Relaxed structures: Zr3GeO8

In Zr3GeO8, every Zr atom was replaced by Si, Sn or Ta. Each began in the structure of Zr3GeO8, and the atoms and the lattice relaxed within its symmetry.

Sn3GeO8 (I-42m), held on the lattice of Zr3GeO8, relaxed in PBEsol:
{"group": "I-42m", "cell": {"a": 5.0, "c": 10.429}, "sites": [["Ge", "2a", 0, 0, 0], ["O", "8i", 0.1993, 0.1993, 0.3401], ["O", "8i", 0.2177, 0.2177, 0.0887], ["Sn", "2b", 0, 0, 0.5], ["Sn", "4d", 0, 0.5, 0.25]]}
